Cubic RuPt7 from first principles

The starting structure is a calculated one from the Alexandria database (agm003261975).

r2SCAN: meta-GGA DFT (our DFT code), gave the structure
HSE06: hybrid DFT (our DFT code), relaxed for itself

Computing times, on virtual CPUs of a shared Intel Xeon server
Method | k-points | One run
r2SCAN (our DFT code) | 9×9×9 | 67 s on 1 CPU
TM (VASP) | 9×9×9 | not given
revTPSS (VASP) | 9×9×9 | not given
HSE06 (our DFT code) | 7×7×7 | 65 s on 8 CPUs
PBEsol+DMFT (w2dynamics) | 12×12×12 | not given
One run is the wall time to compute the 8-atom cell from scratch, at fixed geometry with those k-points, plus any analysis of its bands, orbitals and charges, which differs between methods. DMFT's k-points and times are for primitive cells, which can have fewer atoms, and one run covers its bands and all the iterations of its loop.

The resistivity is only the part that phonons cause in a perfect, ordered crystal, by the Boltzmann equation with harmonic phonons and no thermal expansion. In tests, half of 74 compounds measured 1.1 to 2 times r2SCAN's value, or 1.2 to 2.1 times PBEsol's, in part from their defects. A quarter measured more, carbides often several times as much, and a few about a third less than was computed. Spin-orbit coupling is left out, and can matter with Pt: in tests with Ta, W, Re, Ir and Pt, leaving it out put the resistivity 4 to 36% low. With a mean free path under about 3 nm a real metal's resistivity begins to saturate. That is left out, and may be why PBEsol puts titanium's and vanadium's about 25% high. Vanadium's is 60% high in r2SCAN, which makes its coupling too strong. HSE06 tends to make a metal's bands too wide and its moments too large, so a GGA is often nearer to measurement.

{"space_group": "Fm-3m (No. 225)", "abc_angstrom": [7.841, 7.841, 7.841], "angles": [90, 90, 90], "sites": [["Ru", "4a", 0, 0, 0], ["Pt", "4b", 0, 0, 0.5], ["Pt", "24d", 0, 0.25, 0.25]]}

At 0 K, r2SCAN finds no imaginary vibration in a supercell of 64 atoms. In r2SCAN it is unstable against its elements.

Property | r2SCAN | HSE06
Formation energy (eV/atom) | 0.039 | 0.054
Volume per atom (Å³) | 15.07 | 14.90
Resistivity from phonons at 300 K (mean over directions), in μΩ cm | 22.46 | n/a

It has no band gap in r2SCAN, and the states at the Fermi level are mainly Pt d. It has none in HSE06 either. The tight-binding model GFN1-xTB disagrees on the volume per atom, giving 17.04 Å³. Dynamical mean-field theory (PBEsol+DMFT in w2dynamics; U = 4.7 eV and J = 0.62 eV on Ru d) describes the paramagnet at 600 K. Such results depend on U and J. The paramagnet is a Fermi liquid. It has a mass enhancement of 1.1 and no large unscreened d moment.